Relaxed structures: Zn8S7Se

The amount of Cl in Zn8S7Se was varied, by putting it in place of one S atom (site 2 of 7) in cells of 48 and 16 atoms. In each cell the atoms and the lattice relaxed.

Cl substituting for S (site 2 of 7) in Zn8S7Se (P3m1), 4.76% Cl, relaxed in PBEsol (VASP):
{"group": "P31m", "cell": {"a": 6.637, "c": 25.075}, "sites": [["Cl", "1a", 0, 0, 0.9703], ["S", "1a", 0, 0, 0.3438], ["S", "2b", "1/3", "2/3", 0.3437], ["S", "2b", "1/3", "2/3", 0.9703], ["S", "3c", 0, 0.3318, 0.097], ["S", "3c", 0, 0.3331, 0.5892], ["S", "3c", 0, 0.6638, 0.8464], ["S", "3c", 0, 0.6665, 0.4665], ["S", "3c", 0, 0.6667, 0.2205], ["Se", "1a", 0, 0, 0.7169], ["Se", "2b", "1/3", "2/3", 0.7162], ["Zn", "1a", 0, 0, 0.2511], ["Zn", "1a", 0, 0, 0.6188], ["Zn", "1a", 0, 0, 0.869], ["Zn", "2b", "1/3", "2/3", 0.251], ["Zn", "2b", "1/3", "2/3", 0.6184], ["Zn", "2b", "1/3", "2/3", 0.8768], ["Zn", "3c", 0, 0.3332, 0.4963], ["Zn", "3c", 0, 0.3565, 0.0055], ["Zn", "3c", 0, 0.6648, 0.1281], ["Zn", "3c", 0, 0.6654, 0.7529], ["Zn", "3c", 0, 0.6666, 0.3738]]}

Cl substituting for S (site 2 of 7) in Zn8S7Se (P3m1), 14.3% Cl, spin-polarized, relaxed in PBEsol (VASP):
16
Lattice="3.8166 0 0 -1.9083 3.3052 0 0 0 25.8552" pbc="T T T"
Zn 0 2.203 0.403
S 0 2.203 2.827
Zn 1.908 1.102 3.586
S 1.908 1.102 5.917
Zn 0 0 6.669
S 0 0 9.007
Zn 1.908 1.102 9.755
S 1.908 1.102 12.086
Zn 0 2.203 12.833
S 0 2.203 15.166
Zn 0 0 15.907
Se 0 0 18.355
Zn 1.908 1.102 19.283
S 1.908 1.102 21.61
Zn 0 0 22.326
Cl 0 0 24.659
